Relaxed structures: BaSrW2O8

In BaSrW2O8, every Sr atom was replaced by Ca, Cd or Pb. Each began in the structure of BaSrW2O8, and the atoms and the lattice relaxed within its symmetry.

BaCaW2O8 (I-4), held on the lattice of BaSrW2O8, relaxed in PBEsol (VASP):
{"group": "I-4", "cell": {"a": 5.535, "c": 12.228}, "sites": [["Ba", "2b", 0, 0, 0.5], ["Ca", "2d", 0, 0.5, 0.75], ["O", "8g", 0.1189, 0.7599, 0.9161], ["O", "8g", 0.1503, 0.2697, 0.3285], ["W", "2a", 0, 0, 0], ["W", "2c", 0, 0.5, 0.25]]}
